Relaxed structures: SbN2Te2

One point defect at a time was put into SbN2Te2: Sb-on-N antisite; Sb vacancy; Sb-on-Te antisite. The perfect cell has 35 atoms. Its lattice was held, and the atoms relaxed.

SbN2Te2 (P-1), relaxed in r2SCAN+D3(BJ) (our DFT code):
{"group": "P-1", "cell": {"a": 4.086, "b": 4.086, "c": 10.569, "alpha": 90.5, "beta": 100.68, "gamma": 119.86}, "sites": [["N", "2i", 0.0625, 0.4208, 0.4833], ["Sb", "1a", 0, 0, 0], ["Te", "2i", 0.4489, 0.7284, 0.1765]]}

SbN2Te2 (P-1), relaxed in rVV10 (our DFT code):
{"group": "P-1", "cell": {"a": 4.105, "b": 4.105, "c": 10.512, "alpha": 100.76, "beta": 90.55, "gamma": 119.83}, "sites": [["N", "2i", 0.4201, 0.0637, 0.4838], ["Sb", "1a", 0, 0, 0], ["Te", "2i", 0.2692, 0.546, 0.8137]]}

SbN2Te2 (P-1), relaxed in LDA (SIESTA):
{"group": "P-1", "cell": {"a": 3.946, "b": 3.946, "c": 9.791, "alpha": 90.72, "beta": 100.98, "gamma": 119.75}, "sites": [["N", "2i", 0.0726, 0.4145, 0.4873], ["Sb", "1a", 0, 0, 0], ["Te", "2i", 0.4641, 0.7377, 0.2003]]}

A neutral Sb vacancy in SbN2Te2 (P-1), 35-atom cell, relaxed in r2SCAN+D3(BJ) (our DFT code):
{"group": "P-1", "cell": {"a": 10.805, "b": 10.821, "c": 12.017, "alpha": 90.39, "beta": 116.21, "gamma": 119.89}, "sites": [["N", "2i", 0.0293, 0.4802, 0.4847], ["N", "2i", 0.0896, 0.2099, 0.5044], ["N", "2i", 0.1625, 0.1761, 0.4895], ["N", "2i", 0.2878, 0.9322, 0.5248], ["N", "2i", 0.3126, 0.8947, 0.457], ["N", "2i", 0.3954, 0.6569, 0.5206], ["N", "2i", 0.4613, 0.6393, 0.4812], ["Sb", "2i", 0.1462, 0.7249, 0.9998], ["Sb", "2i", 0.2929, 0.433, 0.0097], ["Sb", "2i", 0.4282, 0.1417, 0.9977], ["Te", "2i", 0.0163, 0.5542, 0.1686], ["Te", "2i", 0.0882, 0.1384, 0.8016], ["Te", "2i", 0.1817, 0.0638, 0.1841], ["Te", "2i", 0.1845, 0.3188, 0.2075], ["Te", "2i", 0.2772, 0.8459, 0.8205], ["Te", "2i", 0.399, 0.5474, 0.8229], ["Te", "2i", 0.4638, 0.7392, 0.1748]]}

A neutral Sb vacancy in SbN2Te2 (P-1), 35-atom cell, relaxed in rVV10 (our DFT code):
{"group": "P-1", "cell": {"a": 10.852, "b": 10.872, "c": 11.977, "alpha": 90.44, "beta": 116.39, "gamma": 119.87}, "sites": [["N", "2i", 0.0296, 0.481, 0.4836], ["N", "2i", 0.0906, 0.2163, 0.5059], ["N", "2i", 0.1621, 0.184, 0.4856], ["N", "2i", 0.2844, 0.9287, 0.5245], ["N", "2i", 0.3195, 0.892, 0.464], ["N", "2i", 0.4004, 0.6587, 0.5247], ["N", "2i", 0.4598, 0.6327, 0.4823], ["Sb", "2i", 0.1495, 0.729, 0.0022], ["Sb", "2i", 0.2932, 0.4359, 0.0107], ["Sb", "2i", 0.4169, 0.1366, 0.9927], ["Te", "2i", 0.0246, 0.5544, 0.1761], ["Te", "2i", 0.0848, 0.14, 0.7915], ["Te", "2i", 0.1812, 0.0572, 0.181], ["Te", "2i", 0.1827, 0.3165, 0.211], ["Te", "2i", 0.2764, 0.8413, 0.8141], ["Te", "2i", 0.4002, 0.5517, 0.8177], ["Te", "2i", 0.4735, 0.7456, 0.1846]]}
